Relaxed structures: ScTiCu4In2

In ScTiCu4In2, a fraction x of the In atoms was replaced by Ga. Every composition used one cell of 16 atoms with 4 of these sites, and the atoms and the lattice relaxed.

ScTiCu4In2 (P4/mmm), relaxed in PBEsol (GPAW):
{"group": "P4/mmm", "cell": {"a": 4.564, "c": 6.061}, "sites": [["Cu", "4i", 0, 0.5, 0.2277], ["In", "1b", 0, 0, 0.5], ["In", "1d", 0.5, 0.5, 0.5], ["Sc", "1a", 0, 0, 0], ["Ti", "1c", 0.5, 0.5, 0]]}

ScTiCu4InGa (P4/mmm), relaxed in PBEsol (GPAW):
{"group": "P4/mmm", "cell": {"a": 4.509, "c": 5.939}, "sites": [["Cu", "4i", 0, 0.5, 0.2397], ["Ga", "1d", 0.5, 0.5, 0.5], ["In", "1b", 0, 0, 0.5], ["Sc", "1a", 0, 0, 0], ["Ti", "1c", 0.5, 0.5, 0]]}
